Relaxed structures: YAuSnS3

In YAuSnS3, every Y atom was replaced by Sc, La, Gd or Lu. Each began in the structure of YAuSnS3, and the atoms and the lattice relaxed within its symmetry.

ScAuSnS3 (Cmcm), relaxed in PBEsol (VASP):
{"group": "Cmcm", "cell": {"a": 3.787, "b": 13.778, "c": 9.938}, "sites": [["Au", "4c", 0, 0.345, 0.75], ["S", "4c", 0, 0.0504, 0.75], ["S", "8f", 0, 0.3733, 0.5199], ["Sc", "4a", 0, 0, 0], ["Sn", "4c", 0, 0.3128, 0.25]]}

LaAuSnS3 (Cmcm), unstable to distortion according to a learned potential, relaxed in PBEsol (VASP):
{"group": "Cmcm", "cell": {"a": 4.274, "b": 14.032, "c": 10.092}, "sites": [["Au", "4c", 0, 0.353, 0.25], ["La", "4a", 0, 0, 0], ["S", "4c", 0, 0.0884, 0.25], ["S", "8f", 0, 0.3637, 0.0213], ["Sn", "4c", 0, 0.2946, 0.75]]}

LuAuSnS3 (Cmcm), relaxed in PBEsol (VASP):
{"group": "Cmcm", "cell": {"a": 3.92, "b": 13.848, "c": 10.06}, "sites": [["Au", "4c", 0, 0.3475, 0.25], ["Lu", "4a", 0, 0, 0], ["S", "4c", 0, 0.0588, 0.25], ["S", "8f", 0, 0.3692, 0.0213], ["Sn", "4c", 0, 0.3077, 0.75]]}

ScAuSnS3 (Cmcm), held on the lattice of YAuSnS3, relaxed in r2SCAN (VASP):
{"group": "Cmcm", "cell": {"a": 4.048, "b": 14.148, "c": 10.204}, "sites": [["Au", "4c", 0, 0.3462, 0.75], ["S", "4c", 0, 0.0553, 0.75], ["S", "8f", 0, 0.3793, 0.5252], ["Sc", "4a", 0, 0, 0], ["Sn", "4c", 0, 0.3166, 0.25]]}

ScAuSnS3 (Cmcm), held on the lattice of YAuSnS3, relaxed in PBEsol (VASP):
{"group": "Cmcm", "cell": {"a": 4.009, "b": 13.877, "c": 10.092}, "sites": [["Au", "4c", 0, 0.3453, 0.75], ["S", "4c", 0, 0.0543, 0.75], ["S", "8f", 0, 0.3779, 0.5236], ["Sc", "4a", 0, 0, 0], ["Sn", "4c", 0, 0.3136, 0.25]]}
